Relaxed structures: Zn2SnSiO6

Superlattices of Zn2SnSiO6 and Mg2SnSiO6 were built with (0001) interfaces. Each has n planes of Zn and then n of Mg, and n was varied. Each stands free: its atoms and lattice relaxed, so the two kinds of layer share one in-plane lattice. The two pure crystals are given unstrained, in the same structure.

MgZnSnSiO6 (R3), 1 + 1 superlattice, relaxed in PBEsol (VASP):
{"group": "R3", "cell": {"a": 5.049, "c": 13.388}, "sites": [["Mg", "3a", 0, 0, 0.2927], ["O", "9b", 0.009, 0.6253, 0.7323], ["O", "9b", 0.0576, 0.3753, 0.5773], ["Si", "3a", 0, 0, 0.9952], ["Sn", "3a", 0, 0, 0.5047], ["Zn", "3a", 0, 0, 0.7756]]}

MgZnSnSiO6 (R3), 2 + 2 superlattice, relaxed in PBEsol (VASP):
{"group": "R3", "cell": {"a": 5.066, "c": 26.615}, "sites": [["Mg", "3a", 0, 0, 0.1456], ["Mg", "3a", 0, 0, 0.8921], ["O", "9b", 0.0172, 0.7296, 0.9546], ["O", "9b", 0.0179, 0.7253, 0.4552], ["O", "9b", 0.0494, 0.3432, 0.1998], ["O", "9b", 0.0506, 0.3468, 0.7], ["Si", "3a", 0, 0, 0.4983], ["Si", "3a", 0, 0, 0.9995], ["Sn", "3a", 0, 0, 0.2514], ["Sn", "3a", 0, 0, 0.7513], ["Zn", "3a", 0, 0, 0.3893], ["Zn", "3a", 0, 0, 0.6411]]}

Mg2SnSiO6 (R3), relaxed in PBEsol (VASP):
{"group": "R3", "cell": {"a": 5.051, "c": 13.342}, "sites": [["Mg", "3a", 0, 0, 0.2919], ["Mg", "3a", 0, 0, 0.7866], ["O", "9b", 0.0092, 0.6283, 0.7312], ["O", "9b", 0.059, 0.3786, 0.5745], ["Si", "3a", 0, 0, 0.9977], ["Sn", "3a", 0, 0, 0.5036]]}
